Relaxed structures: SnSi4C5

In SnSi4C5, one C atom in 15 (site 5 of 5) was replaced by B or N. All runs used one cell of 30 atoms, in which the atoms and the lattice relaxed.

SnSi4C5 (Cm), relaxed in LDA (GPAW):
{"group": "Cm", "cell": {"a": 10.46, "b": 3.149, "c": 7.736, "beta": 119.47}, "sites": [["C", "2a", 0.1046, 0.5, 0.3956], ["C", "2a", 0.1937, 0, 0.7708], ["C", "2a", 0.3207, 0.5, 0.2343], ["C", "2a", 0.4042, 0, 0.6072], ["C", "2a", 0.4783, 0.5, 0.9949], ["Si", "2a", 0.0044, 0, 0.2547], ["Si", "2a", 0.0962, 0.5, 0.6358], ["Si", "2a", 0.306, 0.5, 0.4628], ["Si", "2a", 0.3929, 0, 0.844], ["Sn", "2a", 0.199, 0, 0.0498]]}

B substituting for C (site 5 of 5) in SnSi4C5 (Cm), 1 in 15, relaxed in LDA (GPAW):
30
Lattice="5.2578 -4.732 0.0142 5.2578 4.732 0.0142 -3.8056 0 6.7639" pbc="T T T"
C 5.434 -1.565 0.039
C 0.176 -0.012 0.025
C 5.481 1.577 0.043
Si 5.758 -3.155 1.056
Si 5.796 -0.003 1.07
Si 5.796 3.158 1.07
C 2.349 -1.598 1.557
C 7.607 0.021 1.572
B 2.355 1.577 1.558
Si 2.85 -3.155 2.479
Si 2.886 -0.036 2.489
Si 2.886 3.191 2.489
C 4.749 -3.155 2.685
C 4.798 -0.017 2.684
C 4.798 3.172 2.684
Si 5.273 -1.586 3.649
Si 0.015 0.008 3.635
Si 5.256 1.577 3.645
C 1.848 -3.155 4.101
C 1.863 -0.007 4.118
C 1.863 3.162 4.118
Si 2.364 -1.584 5.061
Si 7.622 0.007 5.075
Si 2.38 1.577 5.051
C 4.219 -1.582 5.176
C -1.039 0.005 5.162
C 4.232 1.577 5.192
Sn -0.465 -1.565 6.438
Sn -0.44 1.577 6.436
Sn 4.793 -0.012 6.452

N substituting for C (site 5 of 5) in SnSi4C5 (Cm), 1 in 15, relaxed in LDA (GPAW):
30
Lattice="5.2184 -4.7139 -0.0064 5.2184 4.7139 -0.0064 -3.8034 0 6.7257" pbc="T T T"
C 5.449 -1.576 0.031
C 0.231 0.005 0.038
C 5.425 1.571 0.032
Si 5.728 -3.143 1.038
Si 5.741 0.002 1.039
Si 5.741 3.14 1.039
C 2.319 -1.561 1.534
C 7.538 -0.01 1.527
N 2.3 1.571 1.562
Si 2.831 -3.143 2.446
Si 2.826 -0.016 2.457
Si 2.826 3.158 2.457
C 4.737 -3.143 2.632
C 4.709 0.013 2.628
C 4.709 3.129 2.628
Si 5.192 -1.57 3.603
Si -0.026 -0.001 3.609
Si 5.203 1.571 3.605
C 1.825 0.006 4.049
C 1.825 3.137 4.049
C 1.834 -3.143 4.059
Si 2.341 -1.57 4.999
Si 7.559 -0.001 4.993
Si 2.335 1.571 5.005
C 4.178 -1.565 5.148
C 4.176 1.571 5.141
C -1.04 -0.007 5.155
Sn -0.463 -1.58 6.397
Sn 4.755 0.009 6.391
Sn -0.45 1.571 6.362
